Relaxed structures: ZrNCl

A uniaxial stress strained a sheet of ZrNCl in its plane, at right angles to a shortest lattice vector. Positive strain is tensile. The atoms and the rest of the lattice relaxed, so that the only stress is the imposed one.

A sheet of ZrNCl, relaxed in r2SCAN (VASP):
6
Lattice="0 3.615 0 -3.1307 -1.8075 0 0 0 19.2293" pbc="T T F"
Cl -2.087 0 6.499
Zr 0 0 8.304
N -1.044 1.808 8.757
N 0 0 10.472
Zr -1.044 1.808 10.926
Cl -2.087 0 12.73

A sheet of ZrNCl, relaxed in LDA (CP2K):
6
Lattice="0 3.5596 0 -3.0827 -1.7798 0 0 0 19.2293" pbc="T T F"
Cl -2.055 0 6.551
Zr 0 0 8.317
N -1.028 1.78 8.768
N 0 0 10.462
Zr -1.028 1.78 10.912
Cl -2.055 0 12.678

A sheet of ZrNCl, -1.5% uniaxial strain in its plane, at right angles to a shortest lattice vector, relaxed in r2SCAN (VASP):
6
Lattice="0 3.6386 0 -3.0839 -1.8193 0 0 0 19.2293" pbc="T T F"
Cl -2.044 0 6.487
Zr -3.082 1.819 8.297
N -1.014 1.819 8.756
N -0.014 0 10.474
Zr -1.029 1.819 10.932
Cl -2.068 0 12.743

A sheet of ZrNCl, -1.5% uniaxial strain in its plane, at right angles to a shortest lattice vector, relaxed in PBEsol (GPAW):
6
Lattice="0 3.606 0 -3.0558 -1.803 0 0 0 19.2293" pbc="T T F"
Cl -2.028 0 6.517
Zr -3.055 1.803 8.308
N -1.004 1.803 8.762
N -0.014 0 10.468
Zr -1.019 1.803 10.921
Cl -2.046 0 12.712

A sheet of ZrNCl, -1.5% uniaxial strain in its plane, at right angles to a shortest lattice vector, relaxed in LDA (CP2K):
6
Lattice="0 3.5831 0 -3.0365 -1.7915 0 0 0 19.2293" pbc="T T F"
Cl -2.017 0 6.538
Zr -3.036 -1.792 8.311
N -0.998 1.792 8.767
N -0.014 0 10.463
Zr -1.013 1.792 10.919
Cl -2.032 0 12.691

A sheet of ZrNCl, -0.75% uniaxial strain in its plane, at right angles to a shortest lattice vector, relaxed in r2SCAN (VASP):
6
Lattice="0 3.6266 0 -3.1073 -1.8133 0 0 0 19.2293" pbc="T T F"
Cl -2.065 0 6.493
Zr -3.107 1.813 8.3
N -1.029 1.813 8.756
N -0.007 0 10.473
Zr -1.037 1.813 10.929
Cl -2.078 0 12.736

A sheet of ZrNCl, -0.75% uniaxial strain in its plane, at right angles to a shortest lattice vector, relaxed in PBEsol (GPAW):
6
Lattice="0 3.5939 0 -3.0791 -1.797 0 0 0 19.2293" pbc="T T F"
Cl -2.048 0 6.523
Zr -3.079 -1.797 8.312
N -1.019 1.797 8.762
N -0.007 0 10.467
Zr -1.027 1.797 10.918
Cl -2.057 0 12.706

A sheet of ZrNCl, -0.75% uniaxial strain in its plane, at right angles to a shortest lattice vector, relaxed in LDA (CP2K):
6
Lattice="0 3.5711 0 -3.0596 -1.7855 0 0 0 19.2293" pbc="T T F"
Cl -2.036 0 6.545
Zr 0 0 8.314
N -1.013 1.786 8.767
N -0.007 0 10.462
Zr -1.02 1.786 10.916
Cl -2.044 0 12.685

A sheet of ZrNCl, +0.75% uniaxial strain in its plane, at right angles to a shortest lattice vector, relaxed in r2SCAN (VASP):
6
Lattice="0 3.604 0 -3.1543 -1.802 0 0 0 19.2293" pbc="T T F"
Cl -2.11 0 6.506
Zr -0.001 0 8.307
N -1.058 1.802 8.758
N -3.148 1.802 10.471
Zr -1.051 1.802 10.922
Cl -2.096 0 12.723

A sheet of ZrNCl, +0.75% uniaxial strain in its plane, at right angles to a shortest lattice vector, relaxed in PBEsol (GPAW):
6
Lattice="0 3.5711 0 -3.1256 -1.7856 0 0 0 19.2293" pbc="T T F"
Cl -2.089 0 6.536
Zr -0.001 0 8.318
N -1.049 1.786 8.763
N -3.119 1.786 10.466
Zr -1.041 1.786 10.911
Cl -2.079 0 12.693

A sheet of ZrNCl, +0.75% uniaxial strain in its plane, at right angles to a shortest lattice vector, relaxed in LDA (CP2K):
6
Lattice="0 3.5484 0 -3.1059 -1.7742 0 0 0 19.2293" pbc="T T F"
Cl -2.075 0 6.557
Zr 0 0 8.32
N -1.042 1.774 8.768
N -3.099 1.774 10.461
Zr -1.035 1.774 10.909
Cl -2.066 0 12.672

A sheet of ZrNCl, +1.5% uniaxial strain in its plane, at right angles to a shortest lattice vector, relaxed in r2SCAN (VASP):
6
Lattice="0 3.5932 0 -3.1778 -1.7966 0 0 0 19.2293" pbc="T T F"
Cl -2.133 0 6.512
Zr -0.002 0 8.311
N -1.072 1.797 8.759
N -3.165 1.797 10.47
Zr -1.058 1.797 10.919
Cl -2.104 0 12.717

A sheet of ZrNCl, +1.5% uniaxial strain in its plane, at right angles to a shortest lattice vector, relaxed in PBEsol (GPAW):
6
Lattice="0 3.5603 0 -3.1489 -1.7802 0 0 0 19.2293" pbc="T T F"
Cl -2.11 0 6.542
Zr -0.001 0 8.322
N -1.063 1.78 8.764
N -3.136 1.78 10.465
Zr -1.049 1.78 10.908
Cl -2.088 0 12.687

A sheet of ZrNCl, +1.5% uniaxial strain in its plane, at right angles to a shortest lattice vector, relaxed in LDA (CP2K):
6
Lattice="0 3.5376 0 -3.129 -1.7688 0 0 0 19.2293" pbc="T T F"
Cl -2.096 0 6.563
Zr -0.001 0 8.324
N -1.056 1.769 8.769
N -3.116 1.769 10.461
Zr -1.042 1.769 10.906
Cl -2.076 0 12.666

A sheet of ZrNCl, +1.5% uniaxial strain in its plane, at right angles to a shortest lattice vector, other dimensions held, relaxed in r2SCAN (VASP):
6
Lattice="0 3.6152 0 -3.1778 -1.8076 0 0 0 19.2293" pbc="T T F"
Cl -2.129 0 6.521
Zr -0.001 0 8.315
N -1.069 1.808 8.761
N -3.169 1.808 10.469
Zr -1.058 1.808 10.914
Cl -2.108 0 12.709

A sheet of ZrNCl, +1.5% uniaxial strain in its plane, at right angles to a shortest lattice vector, other dimensions held, relaxed in PBEsol (GPAW):
6
Lattice="0 3.5823 0 -3.1489 -1.7912 0 0 0 19.2293" pbc="T T F"
Cl -2.107 0 6.551
Zr -0.001 0 8.326
N -1.059 1.791 8.765
N -3.14 1.791 10.464
Zr -1.049 1.791 10.903
Cl -2.091 0 12.678

A sheet of ZrNCl, +1.5% uniaxial strain in its plane, at right angles to a shortest lattice vector, other dimensions held, relaxed in LDA (CP2K):
6
Lattice="0 3.5597 0 -3.129 -1.7798 0 0 0 19.2293" pbc="T T F"
Cl -2.093 0 6.572
Zr -0.001 0 8.328
N -1.052 1.78 8.77
N -3.12 1.78 10.46
Zr -1.042 1.78 10.901
Cl -2.079 0 12.657
